Monoclinic AgCuGa2Te3S from first principles

This crystal was built from AgCuGa2Te4 (I-42m) by replacing 25% of the Te by S in an ordered pattern.

How was it computed?
We optimised the atoms and lattice with plane-wave r2SCAN, keeping the symmetry. For comparison we relaxed it with the hybrid HSE06 and PBEsol.

Computing times, on virtual CPUs of a shared AMD EPYC server
Method | k-points | One run
r2SCAN | 6×6×6 | 2.3 min on 1 CPU
PBEsol | 6×6×6 | 2 min on 1 CPU
r2SCAN+SOC | 6×6×6 | 3.5 min on 12 CPUs
HSE06 | 3×3×3 | 1.9 min on 1 CPU
One run is the wall time to compute the 8-atom cell from scratch, at fixed geometry with those k-points, plus any analysis of its bands, orbitals and charges, which differs between methods. Semilocal runs correct the energies, forces and stresses of HSE06 for a coarse k-mesh, and a single run's time leaves them out.

Spin-orbit coupling is left out of the properties listed below, though the crystal holds Te. The formation energy's elemental references include the S8 molecule. The HSE06 k-mesh is coarse, which can put its gap about 0.1 eV off.

Where are the atoms?
The crystal is monoclinic, Cm (No. 8), with a = 8.451 Å, b = 8.274 Å, c = 7.326 Å, β = 124.3°. Its sites are Cu 2a (0.483, 0, 0.019); Ga 4b (0.492, 0.235, 0.485); Ag 2a (0.041, 0, 0.023); S 2a (0.399, 0, 0.264); Te 4b (0.369, 0.238, 0.746), 2a (0.852, 0, 0.232).

What is known of its stability?
At 0 K, r2SCAN finds no imaginary vibration at the zone centre. Its r2SCAN energy of mixing from AgCuGa2Te4 and AgCuGa2S4 in the I-42m structure is +26 meV/atom.

What does the calculation predict?
Property | r2SCAN | HSE06 | PBEsol
Band gap (eV) | 0.10 | 0.61 | 0.00
Formation energy (eV/atom) | −0.379 | −0.432 | −0.274
Volume per atom (Å³) | 26.44 | 26.69 | 25.84
Bulk modulus (GPa) | n/a | n/a | 57
Harmonic-mean electron mass (m_e) | n/a | 0.100 | n/a
Harmonic-mean hole mass (m_e) | n/a | 0.22 | n/a

The r2SCAN gap is so narrow that the bands may be crossed or inverted.